Relaxed structures: MgCd3STe3

In MgCd3STe3, every Mg atom was replaced by Be, Zn or Hg. Each began in the structure of MgCd3STe3, and the atoms and the lattice relaxed within its symmetry.

MgCd3STe3 (R3m), relaxed in PBEsol+U (VASP):
{"group": "R3m", "cell": {"a": 4.466, "c": 43.817}, "sites": [["Cd", "3a", 0, 0, 0.2442], ["Cd", "3a", 0, 0, 0.5058], ["Cd", "3a", 0, 0, 0.7512], ["Mg", "3a", 0, 0, 0.9984], ["S", "3a", 0, 0, 0.1866], ["Te", "3a", 0, 0, 0.4416], ["Te", "3a", 0, 0, 0.6873], ["Te", "3a", 0, 0, 0.9349]]}

MgCd3STe3 (R3m), relaxed in r2SCAN+D4 (our DFT code):
{"group": "R3m", "cell": {"a": 4.482, "c": 43.942}, "sites": [["Cd", "3a", 0, 0, 0.2443], ["Cd", "3a", 0, 0, 0.5059], ["Cd", "3a", 0, 0, 0.751], ["Mg", "3a", 0, 0, 0.9984], ["S", "3a", 0, 0, 0.1867], ["Te", "3a", 0, 0, 0.4415], ["Te", "3a", 0, 0, 0.6869], ["Te", "3a", 0, 0, 0.9351]]}

MgCd3STe3 (R3m), relaxed in TM (VASP):
{"group": "R3m", "cell": {"a": 4.471, "c": 43.796}, "sites": [["Cd", "3a", 0, 0, 0.249], ["Cd", "3a", 0, 0, 0.4939], ["Cd", "3a", 0, 0, 0.7557], ["Mg", "3a", 0, 0, 0.0015], ["S", "3a", 0, 0, 0.8136], ["Te", "3a", 0, 0, 0.0649], ["Te", "3a", 0, 0, 0.3131], ["Te", "3a", 0, 0, 0.5583]]}

BeCd3STe3 (R3m), relaxed in r2SCAN (our DFT code):
{"group": "R3m", "cell": {"a": 4.345, "c": 43.226}, "sites": [["Be", "3a", 0, 0, 0.002], ["Cd", "3a", 0, 0, 0.2539], ["Cd", "3a", 0, 0, 0.4945], ["Cd", "3a", 0, 0, 0.7522], ["S", "3a", 0, 0, 0.8105], ["Te", "3a", 0, 0, 0.0583], ["Te", "3a", 0, 0, 0.319], ["Te", "3a", 0, 0, 0.5597]]}

BeCd3STe3 (R3m), relaxed in PBEsol (our DFT code):
{"group": "R3m", "cell": {"a": 4.301, "c": 42.787}, "sites": [["Be", "3a", 0, 0, 0.9983], ["Cd", "3a", 0, 0, 0.2478], ["Cd", "3a", 0, 0, 0.5056], ["Cd", "3a", 0, 0, 0.7459], ["S", "3a", 0, 0, 0.1894], ["Te", "3a", 0, 0, 0.4403], ["Te", "3a", 0, 0, 0.6809], ["Te", "3a", 0, 0, 0.9419]]}

BeCd3STe3 (R3m), relaxed in PBEsol+U (VASP):
{"group": "R3m", "cell": {"a": 4.308, "c": 42.838}, "sites": [["Be", "3a", 0, 0, 0.9983], ["Cd", "3a", 0, 0, 0.2479], ["Cd", "3a", 0, 0, 0.5055], ["Cd", "3a", 0, 0, 0.7459], ["S", "3a", 0, 0, 0.1894], ["Te", "3a", 0, 0, 0.4402], ["Te", "3a", 0, 0, 0.6809], ["Te", "3a", 0, 0, 0.9419]]}

BeCd3STe3 (R3m), relaxed in TM (VASP):
{"group": "R3m", "cell": {"a": 4.298, "c": 43.112}, "sites": [["Be", "3a", 0, 0, 0.0017], ["Cd", "3a", 0, 0, 0.2545], ["Cd", "3a", 0, 0, 0.4946], ["Cd", "3a", 0, 0, 0.7522], ["S", "3a", 0, 0, 0.8105], ["Te", "3a", 0, 0, 0.0577], ["Te", "3a", 0, 0, 0.3193], ["Te", "3a", 0, 0, 0.5596]]}

BeCd3STe3 (R3m), relaxed in HSE06 (our DFT code):
{"group": "R3m", "cell": {"a": 4.341, "c": 43.24}, "sites": [["Be", "3a", 0, 0, 0.998], ["Cd", "3a", 0, 0, 0.248], ["Cd", "3a", 0, 0, 0.5054], ["Cd", "3a", 0, 0, 0.7459], ["S", "3a", 0, 0, 0.1897], ["Te", "3a", 0, 0, 0.4402], ["Te", "3a", 0, 0, 0.6808], ["Te", "3a", 0, 0, 0.942]]}

ZnCd3STe3 (R3m), relaxed in PBEsol+U (VASP):
{"group": "R3m", "cell": {"a": 4.39, "c": 43.185}, "sites": [["Cd", "3a", 0, 0, 0.2463], ["Cd", "3a", 0, 0, 0.5057], ["Cd", "3a", 0, 0, 0.7485], ["S", "3a", 0, 0, 0.1879], ["Te", "3a", 0, 0, 0.4407], ["Te", "3a", 0, 0, 0.6837], ["Te", "3a", 0, 0, 0.9384], ["Zn", "3a", 0, 0, 0.9988]]}

ZnCd3STe3 (R3m), relaxed in TM (VASP):
{"group": "R3m", "cell": {"a": 4.399, "c": 43.37}, "sites": [["Cd", "3a", 0, 0, 0.2461], ["Cd", "3a", 0, 0, 0.506], ["Cd", "3a", 0, 0, 0.7485], ["S", "3a", 0, 0, 0.1877], ["Te", "3a", 0, 0, 0.441], ["Te", "3a", 0, 0, 0.6839], ["Te", "3a", 0, 0, 0.9382], ["Zn", "3a", 0, 0, 0.9986]]}

HgCd3STe3 (R3m), relaxed in PBEsol+U (VASP):
{"group": "R3m", "cell": {"a": 4.486, "c": 43.9}, "sites": [["Cd", "3a", 0, 0, 0.2441], ["Cd", "3a", 0, 0, 0.5059], ["Cd", "3a", 0, 0, 0.7519], ["Hg", "3a", 0, 0, 0.9978], ["S", "3a", 0, 0, 0.1865], ["Te", "3a", 0, 0, 0.4417], ["Te", "3a", 0, 0, 0.6881], ["Te", "3a", 0, 0, 0.934]]}

HgCd3STe3 (R3m), relaxed in r2SCAN+D4 (our DFT code):
{"group": "R3m", "cell": {"a": 4.504, "c": 44.101}, "sites": [["Cd", "3a", 0, 0, 0.2481], ["Cd", "3a", 0, 0, 0.494], ["Cd", "3a", 0, 0, 0.756], ["Hg", "3a", 0, 0, 0.0023], ["S", "3a", 0, 0, 0.8135], ["Te", "3a", 0, 0, 0.066], ["Te", "3a", 0, 0, 0.3119], ["Te", "3a", 0, 0, 0.5582]]}

HgCd3STe3 (R3m), relaxed in TM (VASP):
{"group": "R3m", "cell": {"a": 4.492, "c": 43.983}, "sites": [["Cd", "3a", 0, 0, 0.2439], ["Cd", "3a", 0, 0, 0.5062], ["Cd", "3a", 0, 0, 0.752], ["Hg", "3a", 0, 0, 0.9977], ["S", "3a", 0, 0, 0.1861], ["Te", "3a", 0, 0, 0.442], ["Te", "3a", 0, 0, 0.6882], ["Te", "3a", 0, 0, 0.9339]]}

HgCd3STe3 (R3m), relaxed in HSE06 (our DFT code):
{"group": "R3m", "cell": {"a": 4.524, "c": 44.332}, "sites": [["Cd", "3a", 0, 0, 0.2483], ["Cd", "3a", 0, 0, 0.4944], ["Cd", "3a", 0, 0, 0.7557], ["Hg", "3a", 0, 0, 0.0021], ["S", "3a", 0, 0, 0.8132], ["Te", "3a", 0, 0, 0.0658], ["Te", "3a", 0, 0, 0.3121], ["Te", "3a", 0, 0, 0.5584]]}

HgCd3STe3 (R3m), relaxed in LDA (SIESTA):
{"group": "R3m", "cell": {"a": 4.452, "c": 43.655}, "sites": [["Cd", "3a", 0, 0, 0.2477], ["Cd", "3a", 0, 0, 0.4938], ["Cd", "3a", 0, 0, 0.7566], ["Hg", "3a", 0, 0, 0.0024], ["S", "3a", 0, 0, 0.8139], ["Te", "3a", 0, 0, 0.0664], ["Te", "3a", 0, 0, 0.3114], ["Te", "3a", 0, 0, 0.5579]]}
